Relaxed structures: Mo2IrAg2Pt3

A uniaxial stress strained Mo2IrAg2Pt3 along [001]. Positive strain is tensile. Indices refer to the conventional cell of the ordered crystal (Pmm2). The atoms and the rest of the lattice relaxed, so that the only stress is the imposed one.

Mo2IrAg2Pt3 (Pmm2), -1% uniaxial strain along [001], relaxed in r2SCAN:
{"group": "Pmm2", "cell": {"a": 2.759, "b": 4.573, "c": 9.76}, "sites": [["Ag", "1b", 0, 0.5, 0.0855], ["Ag", "1b", 0, 0.5, 0.5817], ["Ir", "1d", 0.5, 0.5, 0.3355], ["Mo", "1a", 0, 0, 0.4147], ["Mo", "1a", 0, 0, 0.9152], ["Pt", "1c", 0.5, 0, 0.1654], ["Pt", "1c", 0.5, 0, 0.6666], ["Pt", "1d", 0.5, 0.5, 0.8354]]}

Mo2IrAg2Pt3 (Pmm2), -1% uniaxial strain along [001], relaxed in PBEsol:
{"group": "Pmm2", "cell": {"a": 2.75, "b": 4.54, "c": 9.676}, "sites": [["Ag", "1b", 0, 0.5, 0.085], ["Ag", "1b", 0, 0.5, 0.5813], ["Ir", "1d", 0.5, 0.5, 0.3352], ["Mo", "1a", 0, 0, 0.415], ["Mo", "1a", 0, 0, 0.9156], ["Pt", "1c", 0.5, 0, 0.1661], ["Pt", "1c", 0.5, 0, 0.667], ["Pt", "1d", 0.5, 0.5, 0.8348]]}

Mo2IrAg2Pt3 (Pmm2), -1% uniaxial strain along [001], relaxed in HSE06:
{"group": "Pmm2", "cell": {"a": 2.745, "b": 4.56, "c": 9.739}, "sites": [["Ag", "1b", 0, 0.5, 0.085], ["Ag", "1b", 0, 0.5, 0.5815], ["Ir", "1d", 0.5, 0.5, 0.3354], ["Mo", "1a", 0, 0, 0.4145], ["Mo", "1a", 0, 0, 0.9146], ["Pt", "1c", 0.5, 0, 0.1659], ["Pt", "1c", 0.5, 0, 0.6678], ["Pt", "1d", 0.5, 0.5, 0.8354]]}

Mo2IrAg2Pt3 (Pmm2), -2% uniaxial strain along [001], relaxed in r2SCAN:
{"group": "Pmm2", "cell": {"a": 2.765, "b": 4.593, "c": 9.661}, "sites": [["Ag", "1b", 0, 0.5, 0.0858], ["Ag", "1b", 0, 0.5, 0.5823], ["Ir", "1d", 0.5, 0.5, 0.3358], ["Mo", "1a", 0, 0, 0.4146], ["Mo", "1a", 0, 0, 0.9149], ["Pt", "1c", 0.5, 0, 0.1649], ["Pt", "1c", 0.5, 0, 0.666], ["Pt", "1d", 0.5, 0.5, 0.8357]]}

Mo2IrAg2Pt3 (Pmm2), -2% uniaxial strain along [001], relaxed in PBEsol:
{"group": "Pmm2", "cell": {"a": 2.756, "b": 4.559, "c": 9.578}, "sites": [["Ag", "1b", 0, 0.5, 0.0853], ["Ag", "1b", 0, 0.5, 0.5819], ["Ir", "1d", 0.5, 0.5, 0.3355], ["Mo", "1a", 0, 0, 0.4149], ["Mo", "1a", 0, 0, 0.9153], ["Pt", "1c", 0.5, 0, 0.1656], ["Pt", "1c", 0.5, 0, 0.6665], ["Pt", "1d", 0.5, 0.5, 0.8351]]}

Mo2IrAg2Pt3 (Pmm2), -2% uniaxial strain along [001], relaxed in HSE06:
{"group": "Pmm2", "cell": {"a": 2.749, "b": 4.585, "c": 9.64}, "sites": [["Ag", "1b", 0, 0.5, 0.0854], ["Ag", "1b", 0, 0.5, 0.5822], ["Ir", "1d", 0.5, 0.5, 0.3357], ["Mo", "1a", 0, 0, 0.4145], ["Mo", "1a", 0, 0, 0.9142], ["Pt", "1c", 0.5, 0, 0.1652], ["Pt", "1c", 0.5, 0, 0.6669], ["Pt", "1d", 0.5, 0.5, 0.836]]}

Mo2IrAg2Pt3 (Pmm2), -3% uniaxial strain along [001], relaxed in r2SCAN:
{"group": "Pmm2", "cell": {"a": 2.772, "b": 4.612, "c": 9.563}, "sites": [["Ag", "1b", 0, 0.5, 0.0861], ["Ag", "1b", 0, 0.5, 0.5829], ["Ir", "1d", 0.5, 0.5, 0.336], ["Mo", "1a", 0, 0, 0.4145], ["Mo", "1a", 0, 0, 0.9147], ["Pt", "1c", 0.5, 0, 0.1645], ["Pt", "1c", 0.5, 0, 0.6655], ["Pt", "1d", 0.5, 0.5, 0.836]]}

Mo2IrAg2Pt3 (Pmm2), -3% uniaxial strain along [001], relaxed in PBEsol:
{"group": "Pmm2", "cell": {"a": 2.763, "b": 4.578, "c": 9.48}, "sites": [["Ag", "1b", 0, 0.5, 0.0856], ["Ag", "1b", 0, 0.5, 0.5824], ["Ir", "1d", 0.5, 0.5, 0.3357], ["Mo", "1a", 0, 0, 0.4148], ["Mo", "1a", 0, 0, 0.9151], ["Pt", "1c", 0.5, 0, 0.1651], ["Pt", "1c", 0.5, 0, 0.6659], ["Pt", "1d", 0.5, 0.5, 0.8354]]}

Mo2IrAg2Pt3 (Pmm2), -3% uniaxial strain along [001], relaxed in HSE06:
{"group": "Pmm2", "cell": {"a": 2.755, "b": 4.606, "c": 9.542}, "sites": [["Ag", "1b", 0, 0.5, 0.0857], ["Ag", "1b", 0, 0.5, 0.5829], ["Ir", "1d", 0.5, 0.5, 0.336], ["Mo", "1a", 0, 0, 0.4143], ["Mo", "1a", 0, 0, 0.9139], ["Pt", "1c", 0.5, 0, 0.1646], ["Pt", "1c", 0.5, 0, 0.6661], ["Pt", "1d", 0.5, 0.5, 0.8365]]}

Mo2IrAg2Pt3 (Pmm2), -3% uniaxial strain along [001], other dimensions held, relaxed in r2SCAN:
{"group": "Pmm2", "cell": {"a": 2.754, "b": 4.553, "c": 9.563}, "sites": [["Ag", "1b", 0, 0.5, 0.0856], ["Ag", "1b", 0, 0.5, 0.5825], ["Ir", "1d", 0.5, 0.5, 0.3357], ["Mo", "1a", 0, 0, 0.4149], ["Mo", "1a", 0, 0, 0.9152], ["Pt", "1c", 0.5, 0, 0.1648], ["Pt", "1c", 0.5, 0, 0.6659], ["Pt", "1d", 0.5, 0.5, 0.8355]]}

Mo2IrAg2Pt3 (Pmm2), -3% uniaxial strain along [001], other dimensions held, relaxed in PBEsol:
{"group": "Pmm2", "cell": {"a": 2.744, "b": 4.521, "c": 9.48}, "sites": [["Ag", "1b", 0, 0.5, 0.0852], ["Ag", "1b", 0, 0.5, 0.5821], ["Ir", "1d", 0.5, 0.5, 0.3355], ["Mo", "1a", 0, 0, 0.4151], ["Mo", "1a", 0, 0, 0.9155], ["Pt", "1c", 0.5, 0, 0.1654], ["Pt", "1c", 0.5, 0, 0.6662], ["Pt", "1d", 0.5, 0.5, 0.835]]}

Mo2IrAg2Pt3 (Pmm2), -3% uniaxial strain along [001], other dimensions held, relaxed in HSE06:
{"group": "Pmm2", "cell": {"a": 2.741, "b": 4.539, "c": 9.542}, "sites": [["Ag", "1b", 0, 0.5, 0.0853], ["Ag", "1b", 0, 0.5, 0.5823], ["Ir", "1d", 0.5, 0.5, 0.3356], ["Mo", "1a", 0, 0, 0.4148], ["Mo", "1a", 0, 0, 0.9146], ["Pt", "1c", 0.5, 0, 0.165], ["Pt", "1c", 0.5, 0, 0.6667], ["Pt", "1d", 0.5, 0.5, 0.8357]]}
